Computed properties of YNbO4 (Imm2)

This crystal was built from VNbO4 (Pmn21; itself made from VO2 by substitution) by replacing V by Y.

PBE: plane-wave DFT (VASP), gave the structure
SevenNet-0: machine-learned potential, relaxed for itself

Computing times, on virtual CPUs of a shared server
Method | k-points | One run
PBE (VASP) | 10×10×10 | 3.4 min on 4 CPUs
TPSS (VASP) | 10×10×10 | 5.1 min on 12 CPUs
SevenNet-0 | n/a | under 1 s on 1 CPU
One run is the wall time to compute the 6-atom cell from scratch, at fixed geometry with those k-points, plus any analysis of its bands, orbitals and charges, which differs between methods.

The crystal is orthorhombic (Imm2). Its primitive cell in fractional coordinates:
a, b, c = 6.324, 6.324, 6.324 Å; α, β, γ = 142.8°, 117.15°, 75.35°
O 0.8466 0.0966 0.75
O 0.7542 0.7361 0.0181
O 0.6864 0.4364 0.25
O 0.218 0.7361 0.4819
Y 0.6097 0.8597 0.75
Nb 0.8851 0.6351 0.25

Y has 5 O at 2.16 to 2.37 Å; Nb has 5 O at 1.83 to 2.05 Å.

Band gap (eV): PBE gives 3.85
Formation energy (eV/atom): PBE gives −3.091
Volume per atom (Å³): PBE gives 22.19, SevenNet-0 gives 22.77
Bulk modulus (GPa): SevenNet-0 gives 92
Harmonic-mean electron mass (m_e): PBE gives 1.171

In PBE the gap is indirect; the valence edge is mainly O p; the conduction edge is mainly Nb d.

A sample of this composition has been made, with a cell that fits C2/c (quoted by Mindat.org (n.d.)).

At 0 K, SevenNet-0 finds no imaginary vibration in a supercell of 48 atoms.